Crystal record: CrFePd3Pt3 (Amm2)

This crystal was built from CrPt3 (Pm-3m) by making a 1 + 1 superlattice of Cr and Fe (110) planes, then replacing 50% of the Pt by Pd in an ordered pattern.

VASP relaxed the cell in r2SCAN, with PBE PAW potentials (Cr, Fe, Pd, Pt), a 450 eV cutoff, Gaussian smearing of 0.1 eV. A copy was also relaxed with PBEsol (VASP) and the machine-learned potential MACE-MPA-0.

Computing times, on virtual CPUs of a shared Intel Xeon server
Method | k-points | One run
r2SCAN (VASP) | 10×7×7 | not given
r2SCAN (GPAW) | 10×7×7 | 11 min on 8 CPUs
PBEsol (VASP) | 10×7×7 | not given
MS-PBEl (VASP) | 10×7×7 | not given
MACE-MPA-0 | n/a | under 1 s on 1 CPU
PBEsol+DMFT (w2dynamics) | 10×6×6 | not given
One run is the wall time to compute the 8-atom cell from scratch, at fixed geometry with those k-points, plus any analysis of its bands, orbitals and charges, which differs between methods. DMFT's k-points and times are for primitive cells, which can have fewer atoms, and one run covers its bands and all the iterations of its loop.

r2SCAN tends to overstate a metal's moments. Bulk CrFePd3Pt3 was computed with parallel spins. At its relaxed geometry under PBEsol, one antiparallel start ends about 70 meV per magnetic atom higher, and no other order was tried.

The crystal is orthorhombic (Amm2). Its primitive cell in extended XYZ format, in Å:
8
Lattice="-3.8907 0 0 0 -3.8766 3.8902 0 3.8766 3.8902" pbc="T T T"
Fe 0 0 0.016
Cr 0 0 3.877
Pt -1.945 0 1.899
Pt -1.945 -1.92 3.889
Pt -1.945 1.92 3.889
Pd -1.945 0 5.878
Pd 0 1.931 5.836
Pd 0 -1.931 5.836

At 0 K, MACE-MPA-0 finds no imaginary vibration in a supercell of 64 atoms. Its r2SCAN energy of mixing from CrFePt6 and CrFePd6 in the P4/mmm structure is −16 meV/atom.

Property | r2SCAN | PBEsol | MACE-MPA-0
Formation energy (eV/atom) | −0.239 | −0.139 | −0.182
Spin moment per atom (μB) | 1.01 | 0.89 | n/a
Volume per atom (Å³) | 14.67 | 14.21 | 14.98
Bulk modulus (GPa) | n/a | n/a | 202

It has no band gap in r2SCAN, and the states at the Fermi level are mainly Pt d, Pd d and Cr d. Dynamical mean-field theory (PBEsol+DMFT in w2dynamics; U = 4.5 eV and J = 0.7 eV on Cr d; U = 6.6 eV and J = 0.82 eV on Fe d; U = 5.1 eV and J = 0.7 eV on Pd d) describes the paramagnet at 600 K. Such results depend on U and J. The paramagnet is a bad metal, in which d electrons of Fe and Cr scatter too strongly to form quasiparticles, so it has no mass enhancement. It has unscreened d moments of up to 3.8 μB.